Relaxed structures: Sr2TiN2Br2

In Sr2TiN2Br2 at 10 GPa, every Br atom was replaced by F or I. Each began in the structure of Sr2TiN2Br2, and the atoms and the lattice relaxed at 10 GPa within its symmetry.

Sr2TiN2Br2 (I4/mmm), at 10 GPa, relaxed in LDA (VASP):
{"group": "I4/mmm", "cell": {"a": 3.991, "c": 14.589}, "sites": [["Br", "4e", 0, 0, 0.1821], ["N", "4c", 0, 0.5, 0], ["Sr", "4e", 0, 0, 0.3931], ["Ti", "2a", 0, 0, 0]]}

Sr2TiN2F2 (I4/mmm), at 10 GPa, relaxed in PBEsol (GPAW):
{"group": "I4/mmm", "cell": {"a": 3.94, "c": 12.134}, "sites": [["F", "4e", 0, 0, 0.174], ["N", "4c", 0, 0.5, 0], ["Sr", "4e", 0, 0, 0.3715], ["Ti", "2a", 0, 0, 0]]}

Sr2TiN2F2 (I4/mmm), at 10 GPa, relaxed in LDA (VASP):
{"group": "I4/mmm", "cell": {"a": 3.911, "c": 12.015}, "sites": [["F", "4e", 0, 0, 0.1733], ["N", "4c", 0, 0.5, 0], ["Sr", "4e", 0, 0, 0.3709], ["Ti", "2a", 0, 0, 0]]}

Sr2TiN2F2 (I4/mmm), at 10 GPa, relaxed in PBE (SIESTA):
{"group": "I4/mmm", "cell": {"a": 3.979, "c": 12.382}, "sites": [["F", "4e", 0, 0, 0.174], ["N", "4c", 0, 0.5, 0], ["Sr", "4e", 0, 0, 0.3712], ["Ti", "2a", 0, 0, 0]]}

Sr2TiN2I2 (I4/mmm), at 10 GPa, relaxed in PBEsol (GPAW):
{"group": "I4/mmm", "cell": {"a": 4.063, "c": 16.056}, "sites": [["I", "4e", 0, 0, 0.1814], ["N", "4c", 0, 0.5, 0], ["Sr", "4e", 0, 0, 0.4036], ["Ti", "2a", 0, 0, 0]]}

Sr2TiN2I2 (I4/mmm), at 10 GPa, relaxed in LDA (VASP):
{"group": "I4/mmm", "cell": {"a": 4.036, "c": 15.869}, "sites": [["I", "4e", 0, 0, 0.1815], ["N", "4c", 0, 0.5, 0], ["Sr", "4e", 0, 0, 0.4032], ["Ti", "2a", 0, 0, 0]]}

Sr2TiN2I2 (I4/mmm), at 10 GPa, relaxed in PBE (SIESTA):
{"group": "I4/mmm", "cell": {"a": 4.104, "c": 16.481}, "sites": [["I", "4e", 0, 0, 0.1808], ["N", "4c", 0, 0.5, 0], ["Sr", "4e", 0, 0, 0.4043], ["Ti", "2a", 0, 0, 0]]}
